Hexagonal Ti5In from first principles

The starting structure is a calculated one from the Open Quantum Materials Database.

How was it computed?
The geometry is from r2SCAN (our DFT code, 500 eV cutoff) under symmetry constraints. Values from the hybrid HSE06 (our DFT code), PBEsol (our DFT code) and the machine-learned potential SevenNet-l3i5 follow a separate relaxation.

Computing times, on virtual CPUs of a shared AMD EPYC server
Method | k-points | One run
r2SCAN (our DFT code) | 9×9×8 | 45 s on 1 CPU
PBEsol (our DFT code) | 9×9×8 | 21 s on 1 CPU
MGGAC (VASP) | 9×9×8 | not given
r2SCAN (our DFT code, second run) | 9×9×8 | 35 s on 1 CPU
HSE06 (our DFT code) | 7×7×7 | 66 s on 4 CPUs
SevenNet-l3i5 | n/a | under 1 s on 1 CPU
One run is the wall time to compute the 6-atom cell from scratch, at fixed geometry with those k-points, plus any analysis of its bands, orbitals and charges, which differs between methods.

HSE06 tends to make a metal's bands too wide and its moments too large, so a GGA is often nearer to measurement. The density of states is a broadened average over interpolated bands, and can be 20% or more from the value at the Fermi level itself. The k-mesh alone can make changes of about 3% in the density of states, so its trend here is hardly resolved.

Where are the atoms?
The crystal is hexagonal (P-62m). Its primitive cell in fractional coordinates:
a, b, c = 5.099, 5.099, 4.757 Å; α, β, γ = 90°, 90°, 120°
Ti 0.6667 0.3333 0
Ti 0.3333 0.6667 0
Ti 0 0.6712 0.5
Ti 0.6712 0 0.5
Ti 0.3288 0.3288 0.5
In 0 0 0

What does the calculation predict?
Property | r2SCAN | HSE06 | PBEsol | SevenNet-l3i5
Formation energy (eV/atom) | −0.090 | −0.064 | −0.077 | −0.080
Volume per atom (Å³) | 17.86 | 17.71 | 17.32 | 18.16
Bulk modulus (GPa) | n/a | 125 | 119 | 107
Density of states at E_F (states/eV per atom) | 0.82 | 0.56 | 0.93 | n/a
Shear modulus (GPa) | n/a | 67 | 52 | 7
Debye temperature from elasticity (K) | n/a | 442 | 392 | 151
Highest phonon at Γ (cm⁻¹) | 258 | 273 | 253 | 193

It has no band gap in r2SCAN, and the states at the Fermi level are mainly Ti d. It has none in HSE06 either.

What is known of its stability?
At 0 K, r2SCAN finds no imaginary vibration at the zone centre.